Crystal record: Pr4CoIn6Ga6 (Im-3m)

The starting structure is that of Er4FeGa12 (Im-3m), with Er replaced by Pr, Fe replaced by Co, and the Ga on one of its sites replaced by In.

VASP relaxed the atoms and the lattice in PBE, with PBE PAW potentials (Co, Ga_d, In_d, Pr_3), a 520 eV cutoff, Gaussian smearing of 0.1 eV and 4×4×4 k-points along the computed cell's own vectors. The spins are collinear and spin–orbit coupling is left out, so no moment has an orbital part. An atom's moment is the part within a sphere round it, so the atoms' moments needn't add up to the cell's.

Computing times, on virtual CPUs of a shared server
Method | k-points | Work | Runs | Total CPU time
PBE (VASP) | 4×4×4 | 1 cell of 17 atoms, relaxed | 2 | 40 min
A total includes any relaxation, mostly from another method's geometry, and further runs for band edges, spin states, other properties or references, whose cells and meshes can differ.

The 4f electrons of Pr are frozen in the core, as in Pr³⁺, so no computed moment includes theirs. By Hund's rules the free ion has 3.2 μB, from spin and orbit together, and a crystal's field can lower that. The PBE formation energy is against the pure elements, each relaxed by the same method, and has no fitted corrections. In a test on known compounds, such values lay typically 0.05 eV per atom from measured enthalpies, and over 0.18 in one case of ten. It doesn't show whether the crystal is stable against other compounds.

Net spin moment of the 17-atom cell, without the 4f electrons of Pr: PBE gives 0.00 μB
Formation energy: PBE gives −0.464 eV/atom
Volume: PBE gives 22.82 Å³ per atom

In PBE the state given has no atom with a moment of 0.1 μB or more, and no gap or one of under 0.1 eV. Its spins started with sizes of 2.5 μB on Co. The crystal was relaxed from a start with parallel spins. No antiparallel start was tried, and one might keep its moments. The relaxation kept the symmetry of the atoms and their starting spins. Any distortions of under 0.02 Å were then averaged out.

The crystal is cubic, Im-3m (No. 229), with a = 9.188 Å. These and the sites are of the conventional cell, and the computed one has 17 atoms.

Element | Site | Position | Spin moment in PBE, without the 4f electrons of Pr (μB)
Co | 2a | 0, 0, 0 | 0.00
Ga | 12e | 0, 0, 0.2670 | 0.00
In | 12d | 0, 1/4, 1/2 | 0.00
Pr | 8c | 1/4, 1/4, 1/4 | 0.00